NaSnVO4 (Pmc21)

The starting structure is that of LiFeSnO4 (Pmc21), with Fe replaced by V, and Li replaced by Na.

VASP relaxed the atoms and the lattice in PBE+U, with PBE PAW potentials (O, Na_pv, V_pv, Sn_d), a 520 eV cutoff, Gaussian smearing of 0.05 eV, U = 3.25 eV on V d and 4×4×3 k-points along the computed cell's own vectors. r2SCAN was run once at that geometry, with no U, from the same starting spins. The spins are collinear and spin–orbit coupling is left out, so no moment has an orbital part. An atom's moment is the part within a sphere round it, so the atoms' moments needn't add up to the cell's. In a test, such moments on V to Ni lay typically 0.2 to 0.4 μB from measured ordered moments. In a test, a search of spin orders like the one below ended with antiparallel spins for three in four known antiferromagnets, and with parallel ones for seven in eight ferromagnets.

Computing times, on virtual CPUs of a shared Intel Xeon server
Method | k-points | Work | Runs | Total CPU time
PBE+U (VASP) | 4×4×3 | 1 cell of 28 atoms, relaxed | 8 | 4.9 h
r2SCAN (VASP) | 4×4×3 | 1 cell of 28 atoms, fixed geometry | 1 | 86 min
A total includes any relaxation, mostly from another method's geometry, and further runs for band edges, spin states, other properties or references, whose cells and meshes can differ.

The PBE+U formation energy is against the pure elements, each relaxed by the same method but with no U on V. It includes the fitted corrections of Wang et al. (2021) that the Materials Project uses: −0.687 eV for each O and −1.700 eV for each V. In a test on known compounds, such values lay typically 0.05 eV per atom from measured enthalpies, and over 0.18 in one case of ten. It doesn't show whether the crystal is stable against other compounds.

The crystal is orthorhombic (Pmc21). Its 28-atom cell in POSCAR format:
NaSnVO4
1.0
-3.1705 -5.5071 0
-3.1705 5.5071 0
0 0 -9.7643
O Na V Sn
16 4 4 4
Direct
0.9588 0.0412 0.5607
0.7464 0.2536 0.7053
0.5412 0.4588 0.0607
0.7536 0.2464 0.2053
0.5398 0.9602 0.457
0.255 0.245 0.7923
0.745 0.755 0.2923
0.4602 0.0398 0.957
0.4588 0.5412 0.5607
0.2464 0.7536 0.7053
0.0412 0.9588 0.0607
0.2536 0.7464 0.2053
0.0398 0.4602 0.457
0.755 0.745 0.7923
0.245 0.255 0.2923
0.9602 0.5398 0.957
0.6425 0.8575 0.0415
0.3575 0.1425 0.5415
0.1425 0.3575 0.0415
0.8575 0.6425 0.5415
0.6135 0.8865 0.6519
0.3865 0.1135 0.1519
0.1135 0.3865 0.6519
0.8865 0.6135 0.1519
0.8808 0.1192 0.3623
0.6192 0.3808 0.8623
0.3808 0.6192 0.3623
0.1192 0.8808 0.8623

Spin moments in μB, in the same order of atoms:
PBE+U: 0.00 0.00 0.00 0.00 −0.02 0.02 −0.02 0.02 0.00 0.00 0.00 0.00 0.02 −0.02 0.02 −0.02 0.00 0.00 0.00 0.00 1.88 −1.88 −1.88 1.88 0.00 0.00 0.00 0.00
r2SCAN: 0.00 0.00 0.00 0.00 −0.02 0.02 −0.02 0.02 0.00 0.00 0.00 0.00 0.02 −0.02 0.02 −0.02 0.00 0.00 0.00 0.00 1.82 −1.82 −1.82 1.82 0.00 0.00 0.00 0.00

Net spin moment of the 28-atom cell: PBE+U gives 0.00 μB, r2SCAN gives 0.00 μB
Formation energy: PBE+U gives −2.224 eV/atom
Volume: PBE+U gives 12.18 Å³ per atom

In PBE+U the state given has antiparallel spins that cancel, and a gap at the computed k-points. Its spins started with sizes of 3 μB on V. The cell was doubled to hold this order. The crystal was first relaxed from a start with parallel spins, and two other patterns of signs were then tried at that geometry. The lower lay 17 meV per atom of V below the first state, so it was relaxed in its turn and is the one given. The first had parallel spins, with a net moment of 8.00 μB for this cell. An order that wasn't tried may lie lower. The relaxation kept the symmetry of the atoms and their starting spins. Any distortions of under 0.02 Å were then averaged out.